Relaxed structures: Pt2Ag

Films of Pt2Ag were cut with (0001), (10-10), (11-20) or (10-11) faces. Each has the bulk's composition, and bare surfaces. Indices refer to the conventional cell of the ordered crystal (P-3m1). On the cubic axes of the simpler crystal in which Ag and Pt aren't told apart, (0001) is of the type {111}, (10-10) is of the type {211}, (11-20) is of the type {110} and (10-11) is of the type {511}. The in-plane lattice was held at the bulk's, and all atoms relaxed.

The (0001) surface of Pt2Ag (P-3m1), 14.0 Å film, relaxed in r2SCAN:
6
Lattice="2.7692 0 0 -1.3846 2.3982 0 0 0 24.7146" pbc="T T F"
Pt 1.385 0.799 6.419
Ag 0 0 8.792
Pt 0 1.599 11.18
Pt 1.385 0.799 13.534
Ag 0 0 15.923
Pt 0 1.599 18.295

The (0001) surface of Pt2Ag (P-3m1), 14.0 Å film, relaxed in PBEsol:
6
Lattice="2.7578 0 0 -1.3789 2.3883 0 0 0 24.7146" pbc="T T F"
Pt 1.379 0.796 6.503
Ag 0 0 8.845
Pt 0 1.592 11.201
Pt 1.379 0.796 13.514
Ag 0 0 15.869
Pt 0 1.592 18.212

The (10-10) surface of Pt2Ag (P-3m1), 11.9 Å film, relaxed in r2SCAN:
15
Lattice="2.7692 0 0 0 7.1208 0 0 0 24.1456" pbc="T T F"
Pt 0 1.981 6.822
Ag 1.385 6.67 6.985
Pt 0 4.452 8.021
Pt 1.385 2.245 9.078
Ag 0 6.981 9.525
Pt 1.385 4.716 10.432
Pt 0 2.338 11.373
Ag 1.385 0 12.073
Pt 0 4.783 12.773
Pt 1.385 2.405 13.714
Ag 0 0.14 14.621
Pt 1.385 4.876 15.068
Pt 0 2.668 16.125
Ag 1.385 0.45 17.161
Pt 0 5.14 17.323

The (10-10) surface of Pt2Ag (P-3m1), 11.9 Å film, relaxed in PBEsol:
15
Lattice="2.7578 0 0 0 7.0186 0 0 0 24.1456" pbc="T T F"
Pt 0 2.028 6.806
Ag 1.379 6.659 7.056
Pt 0 4.45 8.044
Pt 1.379 2.251 9.057
Ag 0 6.916 9.566
Pt 1.379 4.659 10.452
Pt 0 2.316 11.353
Ag 1.379 0 12.073
Pt 0 4.702 12.793
Pt 1.379 2.359 13.694
Ag 0 0.103 14.579
Pt 1.379 4.768 15.088
Pt 0 2.569 16.101
Ag 1.379 0.36 17.089
Pt 0 4.99 17.339

The (11-20) surface of Pt2Ag (P-3m1), 12.4 Å film, relaxed in r2SCAN:
27
Lattice="7.1208 0 0 0 4.7964 0 0 0 24.0312" pbc="T T F"
Ag 0 2.398 6.31
Pt 4.646 0.792 6.671
Pt 2.475 4.005 6.671
Ag 0 0 7.667
Pt 2.346 1.645 7.861
Pt 4.774 3.151 7.861
Ag 0 2.398 9.176
Pt 4.749 0.775 9.309
Pt 2.372 4.022 9.309
Ag 0 0 10.591
Pt 2.362 1.618 10.656
Pt 4.759 3.178 10.656
Pt 4.762 0.778 12.016
Ag 0 2.398 12.016
Pt 2.359 4.018 12.016
Ag 0 0 13.44
Pt 2.362 1.618 13.375
Pt 4.759 3.178 13.375
Pt 4.749 0.775 14.722
Pt 2.372 4.022 14.722
Ag 0 2.398 14.855
Pt 2.346 1.645 16.17
Pt 4.774 3.151 16.17
Ag 0 0 16.364
Pt 4.646 0.792 17.36
Pt 2.475 4.005 17.36
Ag 0 2.398 17.721

The (11-20) surface of Pt2Ag (P-3m1), 12.4 Å film, relaxed in PBEsol:
27
Lattice="7.0186 0 0 0 4.7767 0 0 0 24.0312" pbc="T T F"
Ag 0 2.388 6.368
Pt 4.59 0.787 6.683
Pt 2.429 3.989 6.683
Ag 0 0 7.718
Pt 2.32 1.636 7.871
Pt 4.699 3.141 7.871
Ag 0 2.388 9.203
Pt 4.677 0.773 9.316
Pt 2.342 4.004 9.316
Ag 0 0 10.606
Pt 2.335 1.611 10.654
Pt 4.684 3.166 10.654
Pt 4.686 0.781 12.016
Ag 0 2.388 12.016
Pt 2.333 3.996 12.016
Ag 0 0 13.425
Pt 2.335 1.611 13.378
Pt 4.684 3.166 13.378
Pt 4.677 0.773 14.715
Pt 2.342 4.004 14.715
Ag 0 2.388 14.829
Pt 2.32 1.636 16.16
Pt 4.699 3.141 16.16
Ag 0 0 16.313
Pt 4.59 0.787 17.348
Pt 2.429 3.989 17.348
Ag 0 2.388 17.663

The (10-11) surface of Pt2Ag (P-3m1), 13.6 Å film, relaxed in r2SCAN:
18
Lattice="2.7692 0 0 -1.3846 7.5138 0 0 0 25.807" pbc="T T F"
Pt 0 5.497 6.778
Ag 1.385 0.78 7.048
Pt 1.385 3.522 7.9
Pt 1.385 6.419 8.877
Ag 0 1.604 9.409
Pt 0 4.335 10.226
Pt 0 7.149 11.075
Ag 1.385 2.352 11.746
Pt 1.385 5.088 12.485
Pt 0 0.371 13.322
Ag 0 3.107 14.061
Pt 0 5.823 14.732
Pt 1.385 1.123 15.581
Ag 1.385 3.855 16.398
Pt 1.385 6.554 16.93
Pt 0 1.936 17.907
Ag 0 4.678 18.759
Pt 0 7.475 19.029

The (10-11) surface of Pt2Ag (P-3m1), 13.6 Å film, relaxed in PBEsol:
18
Lattice="2.7578 0 0 -1.3789 7.4138 0 0 0 25.807" pbc="T T F"
Pt 0 5.396 6.783
Ag 1.379 0.745 7.11
Pt 1.379 3.45 7.932
Pt 1.379 6.298 8.88
Ag 0 1.56 9.446
Pt 0 4.269 10.239
Pt 0 7.03 11.077
Ag 1.379 2.315 11.756
Pt 1.379 5.025 12.494
Pt 0 0.361 13.313
Ag 0 3.071 14.051
Pt 0 5.769 14.73
Pt 1.379 1.117 15.568
Ag 1.379 3.826 16.361
Pt 1.379 6.501 16.927
Pt 0 1.935 17.875
Ag 0 4.641 18.697
Pt 0 7.403 19.024
